Relaxed structures: HfSnSe2Te2

In HfSnSe2Te2, one Te atom in 8 (next to 3 Hf) was replaced by Br or Sb. All runs used one cell of 24 atoms, in which the atoms and the lattice relaxed.

HfSnSe2Te2 (P3m1), relaxed in r2SCAN+D3(BJ) (VASP):
{"group": "P3m1", "cell": {"a": 3.912, "c": 13.038}, "sites": [["Hf", "1a", 0, 0, 0.9801], ["Se", "1b", "1/3", "2/3", 0.636], ["Se", "1c", "2/3", "1/3", 0.8706], ["Sn", "1a", 0, 0, 0.5165], ["Te", "1b", "1/3", "2/3", 0.1189], ["Te", "1c", "2/3", "1/3", 0.3779]]}

HfSnSe2Te2 (P3m1), relaxed in rev-vdW-DF2 (VASP):
{"group": "P3m1", "cell": {"a": 3.895, "c": 13.055}, "sites": [["Hf", "1a", 0, 0, 0.0203], ["Se", "1b", "1/3", "2/3", 0.1319], ["Se", "1c", "2/3", "1/3", 0.3599], ["Sn", "1a", 0, 0, 0.4817], ["Te", "1b", "1/3", "2/3", 0.627], ["Te", "1c", "2/3", "1/3", 0.8792]]}

Br substituting for Te (next to 3 Hf) in HfSnSe2Te2 (P3m1), 1 in 8, relaxed in r2SCAN+D3(BJ) (VASP):
{"group": "P3m1", "cell": {"a": 7.8, "c": 12.977}, "sites": [["Br", "1a", 0, 0, 0.1051], ["Hf", "1b", "1/3", "2/3", 0.9815], ["Hf", "3d", 0.3417, 0.1709, 0.98], ["Se", "1a", 0, 0, 0.6376], ["Se", "1c", "2/3", "1/3", 0.8664], ["Se", "3d", 0.0008, 0.5004, 0.6371], ["Se", "3d", 0.165, 0.33, 0.8718], ["Sn", "1b", "1/3", "2/3", 0.5158], ["Sn", "3d", 0.3332, 0.1666, 0.5173], ["Te", "1c", "2/3", "1/3", 0.3785], ["Te", "3d", 0.1657, 0.3314, 0.3776], ["Te", "3d", 0.5008, 0.0016, 0.1213]]}

Br substituting for Te (next to 3 Hf) in HfSnSe2Te2 (P3m1), 1 in 8, relaxed in rev-vdW-DF2 (VASP):
{"group": "P3m1", "cell": {"a": 7.766, "c": 13.018}, "sites": [["Br", "1a", 0, 0, 0.1065], ["Hf", "1b", "1/3", "2/3", 0.9815], ["Hf", "3d", 0.3417, 0.1709, 0.9802], ["Se", "1a", 0, 0, 0.642], ["Se", "1c", "2/3", "1/3", 0.8642], ["Se", "3d", 0.001, 0.5005, 0.6411], ["Se", "3d", 0.1651, 0.3301, 0.8694], ["Sn", "1b", "1/3", "2/3", 0.5168], ["Sn", "3d", 0.3333, 0.1666, 0.5195], ["Te", "1c", "2/3", "1/3", 0.3733], ["Te", "3d", 0.1648, 0.3296, 0.3719], ["Te", "3d", 0.5007, 0.0013, 0.1231]]}

Sb substituting for Te (next to 3 Hf) in HfSnSe2Te2 (P3m1), 1 in 8, relaxed in r2SCAN+D3(BJ) (VASP):
{"group": "P3m1", "cell": {"a": 7.775, "c": 13.029}, "sites": [["Hf", "1b", "1/3", "2/3", 0.9801], ["Hf", "3d", 0.3301, 0.165, 0.9808], ["Sb", "1a", 0, 0, 0.1277], ["Se", "1a", 0, 0, 0.6351], ["Se", "1c", "2/3", "1/3", 0.8721], ["Se", "3d", 0.1673, 0.3347, 0.8698], ["Se", "3d", 0.5008, 0.0016, 0.6358], ["Sn", "1b", "1/3", "2/3", 0.5166], ["Sn", "3d", 0.3334, 0.1667, 0.5153], ["Te", "1c", "2/3", "1/3", 0.3751], ["Te", "3d", 0.0013, 0.5006, 0.1212], ["Te", "3d", 0.1673, 0.3346, 0.3749]]}

Sb substituting for Te (next to 3 Hf) in HfSnSe2Te2 (P3m1), 1 in 8, relaxed in rev-vdW-DF2 (VASP):
{"group": "P3m1", "cell": {"a": 7.754, "c": 13.003}, "sites": [["Hf", "1b", "1/3", "2/3", 0.9799], ["Hf", "3d", 0.3307, 0.1654, 0.9809], ["Sb", "1a", 0, 0, 0.1309], ["Se", "1a", 0, 0, 0.6388], ["Se", "1c", "2/3", "1/3", 0.8697], ["Se", "3d", 0.167, 0.3341, 0.8673], ["Se", "3d", 0.5011, 0.0022, 0.64], ["Sn", "1b", "1/3", "2/3", 0.5193], ["Sn", "3d", 0.3334, 0.1667, 0.5162], ["Te", "1c", "2/3", "1/3", 0.3696], ["Te", "3d", 0.0013, 0.5007, 0.1233], ["Te", "3d", 0.1684, 0.3368, 0.3695]]}
